Monoclinic FeTlOF3 from first principles

The starting structure is that of LiVOF3 (P21), with V replaced by Fe, and Li replaced by Tl.

VASP relaxed the atoms and the lattice in PBE+U, with PBE PAW potentials (O, F, Fe_pv, Tl_d), a 520 eV cutoff, Gaussian smearing of 0.05 eV, U = 5.3 eV on Fe d and 5×4×2 k-points along the computed cell's own vectors. r2SCAN was run once at that geometry, with no U, from the same starting spins. The spins are collinear and spin–orbit coupling is left out, so no moment has an orbital part. An atom's moment is the part within a sphere round it, so the atoms' moments needn't add up to the cell's. In a test, such moments on V to Ni lay typically 0.2 to 0.4 μB from measured ordered moments. In a test, a search of spin orders like the one below ended with antiparallel spins for three in four known antiferromagnets, and with parallel ones for seven in eight ferromagnets.

Computing times, on virtual CPUs of a shared Intel Xeon server
Method | k-points | Work | Runs | Total CPU time
PBE+U (VASP) | 5×4×2 | 1 cell of 24 atoms, relaxed | 12 | 12 h
r2SCAN (VASP) | 5×4×2 | 1 cell of 24 atoms, fixed geometry | 1 | 2.9 h
A total includes any relaxation, mostly from another method's geometry, and further runs for band edges, spin states, other properties or references, whose cells and meshes can differ.

A machine-learned potential finds that the relaxed structure, once disturbed, distorts and gains about 34 meV per atom or more. The atoms moved far, or the cell changed much in shape, as it relaxed. So its bonds may not be those of the starting structure. In a metal, r2SCAN tends to overstate moments. The PBE+U formation energy is against the pure elements, each relaxed by the same method but with no U on Fe. It includes the fitted corrections of Wang et al. (2021) that the Materials Project uses: −0.687 eV for each O, −0.462 eV for each F and −2.256 eV for each Fe. In a test on known compounds, such values lay typically 0.05 eV per atom from measured enthalpies, and over 0.18 in one case of ten. It doesn't show whether the crystal is stable against other compounds.

The crystal is monoclinic (P21). Its 24-atom cell in fractional coordinates:
a, b, c = 5.164, 5.631, 12.488 Å; α, β, γ = 102.04°, 90°, 90°
O 0.2542 0.4828 0.9494
O 0.7542 0.0172 0.5506
O 0.2542 0.9828 0.4494
O 0.7542 0.5172 0.0506
F 0.3759 0.3074 0.6596
F 0.2477 0.9733 0.956
F 0.1514 0.8022 0.6486
F 0.6514 0.6978 0.8514
F 0.7477 0.5267 0.544
F 0.8759 0.1926 0.8404
F 0.3759 0.8074 0.1596
F 0.2477 0.4733 0.456
F 0.1514 0.3022 0.1486
F 0.6514 0.1978 0.3514
F 0.7477 0.0267 0.044
F 0.8759 0.6926 0.3404
Fe 0.0072 0.7647 0.4949
Fe 0.5072 0.7353 0.0051
Fe 0.0072 0.2647 0.9949
Fe 0.5072 0.2353 0.5051
Tl 0.5949 0.9351 0.7059
Tl 0.0949 0.5649 0.7941
Tl 0.5949 0.4351 0.2059
Tl 0.0949 0.0649 0.2941

Spin moments in μB, in the same order of atoms:
PBE+U: −0.03 −0.03 0.03 0.03 −0.05 −0.01 0.05 0.05 −0.01 −0.05 0.05 0.01 −0.05 −0.05 0.01 0.05 4.30 4.30 −4.30 −4.30 0.00 0.00 0.00 0.00
r2SCAN: −0.04 −0.04 0.04 0.04 −0.06 −0.01 0.06 0.06 −0.01 −0.06 0.06 0.01 −0.06 −0.06 0.01 0.06 4.08 4.08 −4.08 −4.08 −0.01 −0.01 0.01 0.01

Net spin moment of the 24-atom cell: PBE+U gives 0.00 μB, r2SCAN gives 0.00 μB
Formation energy: PBE+U gives −2.030 eV/atom
Volume: PBE+U gives 14.80 Å³ per atom

In PBE+U the state given has antiparallel spins that cancel, and no gap or one of under 0.1 eV. Its spins started with sizes of 5 μB on Fe. The cell was doubled to hold this order. The crystal was first relaxed from a start with parallel spins, and two other patterns of signs were then tried at that geometry. The lower lay 49 meV per atom of Fe below the first state, so it was relaxed in its turn and is the one given. The first had parallel spins, with a net moment of 17.18 μB for this cell. An order that wasn't tried may lie lower. The relaxation kept the symmetry of the atoms and their starting spins. Any distortions of under 0.02 Å were then averaged out.